Hexagonal Y3ZnNiCuAl3 from first principles

This crystal was built from Y3PdNiCuAl3 (P-6) by replacing Pd by Zn.

How was it computed?
Our DFT code relaxed the cell in r2SCAN, with our DFT code's soft PAW datasets, plane waves to 500 eV, Gaussian smearing of 0.1 eV. A copy was also relaxed with PBEsol (our DFT code).

Computing times, on virtual CPUs of a shared AMD EPYC server
Method | k-points | One run
r2SCAN (our DFT code) | 5×5×8 | 51 s on 1 CPU
PBEsol (our DFT code) | 5×5×8 | 34 s on 1 CPU
MS0 (VASP) | 5×5×8 | not given
MS2 (GPAW) | 5×5×8 | not given
HSE06 (our DFT code) | 5×5×8 | 64 s on 4 CPUs
One run is the wall time to compute the 9-atom cell from scratch, at fixed geometry with those k-points, plus any analysis of its bands, orbitals and charges, which differs between methods.

The properties listed below are for a state with no moment on Ni. The resistivity is only the part that phonons cause in a perfect, ordered crystal, by the Boltzmann equation with harmonic phonons and no thermal expansion. In tests, half of 74 compounds measured 1.1 to 2 times r2SCAN's value, or 1.2 to 2.1 times PBEsol's, in part from their defects. A quarter measured more, carbides often several times as much, and a few about a third less than was computed. The mean over directions is the inverse of the mean conductivity, and is near a polycrystal's value.

What does the calculation predict?
Property | r2SCAN | PBEsol
Formation energy (eV/atom) | −0.560 | −0.532
Volume per atom (Å³) | 19.14 | 18.64
Resistivity from phonons at 300 K (mean over directions), in μΩ cm | 40.8 | 46.9
Bulk modulus (GPa) | n/a | 89

It has no band gap in r2SCAN. It has none in HSE06 either.

What is known of its stability?
At 0 K, r2SCAN finds no imaginary vibration in a supercell of 108 atoms.

Where are the atoms?
The crystal is hexagonal, P-6 (No. 174), with a = 6.984 Å, c = 4.078 Å. Its sites are Al 3k (0.2293, 0.2263, 1/2); Ni 1a (0, 0, 0); Cu 1f (2/3, 1/3, 1/2); Y 3j (0.4098, 0.0049, 0); Zn 1d (1/3, 2/3, 1/2).